CoNi3Mn2 (P2/m)

This crystal was built from CoNi3Cu2 (P2/m; itself made from Cu by substitution) by replacing Cu by Al, then replacing Al by Mn.

We optimised the atoms and lattice with plane-wave PBEsol, keeping the symmetry.

Computing times, on virtual CPUs of a shared AMD EPYC server
Method | k-points | One run
PBEsol | 9×14×6 | 2 min on 1 CPU
PBEsol+DMFT (w2dynamics) | 14×8×6 | not given
One run is the wall time to compute the 6-atom cell from scratch, at fixed geometry with those k-points, plus any analysis of its bands, orbitals and charges, which differs between methods. DMFT's k-points and times are for primitive cells, which can have fewer atoms, and one run covers its bands and all the iterations of its loop.

The formation energy's elemental references include antiferromagnetic fcc Mn. The density of states is a broadened average over interpolated bands, and can be 20% or more from the value at the Fermi level itself. Bulk CoNi3Mn2 was computed with parallel spins. At its relaxed geometry under PBEsol, the lower of two antiparallel starts ends about 40 meV per magnetic atom lower, so the moment, gap and stability given are not the ground state's.

The crystal is monoclinic, P2/m (No. 10), with a = 4.307 Å, b = 2.460 Å, c = 6.083 Å, β = 90.3°. Its sites are Co 1e (1/2, 1/2, 0); Ni 1a (0, 0, 0), 2m (0.329, 0, 0.331); Mn 2n (0.174, 1/2, 0.669).

Property | PBEsol
Formation energy (eV/atom) | 0.028
Spin moment per atom (μB) | 1.31
Volume per atom (Å³) | 10.74
Bulk modulus (GPa) | 176
Density of states at E_F (states/eV per atom) | 1.24
Shear modulus (GPa) | 102
Debye temperature from elasticity (K) | 508
Highest phonon at Γ (cm⁻¹) | 298

It has no band gap in PBEsol, and the states at the Fermi level are mainly Mn d and Ni d. r2SCAN in a DFT program has no result, as it relaxes the crystal to another structure. The hybrid HSE06 in a DFT program has no result, as it relaxes the crystal to another structure. Dynamical mean-field theory (PBEsol+DMFT in w2dynamics; U = 7.3 eV and J = 0.88 eV on Co d; U = 6 eV and J = 0.76 eV on Mn d; U = 8.5 eV and J = 0.93 eV on Ni d) describes the paramagnet at 600 K. Such results depend on U and J. The paramagnet is a bad metal, in which d electrons of Mn scatter too strongly to form quasiparticles, so it has no mass enhancement. It has unscreened d moments of up to 3.0 μB.

At 0 K, PBEsol finds no imaginary vibration at the zone centre. In PBEsol it is unstable against its elements.